Trigonal Fe3MnPtNi from first principles

Fe3MnPtNi was modelled from Fe3CoPtNi (P3m1; itself made from CoFe by substitution) by replacing Co by Mn.

We optimised the atoms and lattice with plane-wave LDA in our DFT code, keeping the symmetry. We then ran PBE (VASP) on the result. For comparison we relaxed it with the machine-learned potential MACE-MPA-0.

Computing times, on virtual CPUs of a shared Intel Xeon (Granite Rapids) server
Method | k-points | One run
LDA (our DFT code) | 11×11×7 | 1.7 min on 4 CPUs
PBE (VASP) | 11×11×7 | not given
MACE-MPA-0 | n/a | under 1 s on 1 CPU
One run is the wall time to compute the 6-atom cell from scratch, at fixed geometry with those k-points, plus any analysis of its bands, orbitals and charges, which differs between methods.

The formation energy's elemental references include antiferromagnetic fcc Mn. Bulk Fe3MnPtNi was computed with parallel spins. At its relaxed geometry under LDA, the lower of two antiparallel starts ends within 15 meV per magnetic atom, so the true order is left open.

The crystal is trigonal (P3m1). Its primitive cell in JSON:
{"lattice_angstrom": [[-3.9766, 0.0, 0.0], [1.9883, -3.4438, 0.0], [0.0, 0.0, 4.9762]], "species": ["Fe", "Fe", "Fe", "Mn", "Ni", "Pt"], "fractional": [[0.0, 0.0, 0.0089], [0.3333, 0.6667, 0.8213], [0.6667, 0.3333, 0.176], [0.6667, 0.3333, 0.6935], [0.3333, 0.6667, 0.2911], [0.0, 0.0, 0.5092]]}

Method | Formation energy (eV/atom) | Spin moment per atom (μB) | Volume per atom (Å³) | Bulk modulus (GPa)
LDA | 0.060 | 1.56 | 11.36 | n/a
MACE-MPA-0 | −0.027 | n/a | 12.60 | 162
PBE | n/a | 1.65 | n/a | n/a

It has no band gap in LDA, and the states at the Fermi level are mainly Fe d and Mn d.

At 0 K, MACE-MPA-0 finds a vibration that is very soft or unstable. In LDA it is unstable against its elements.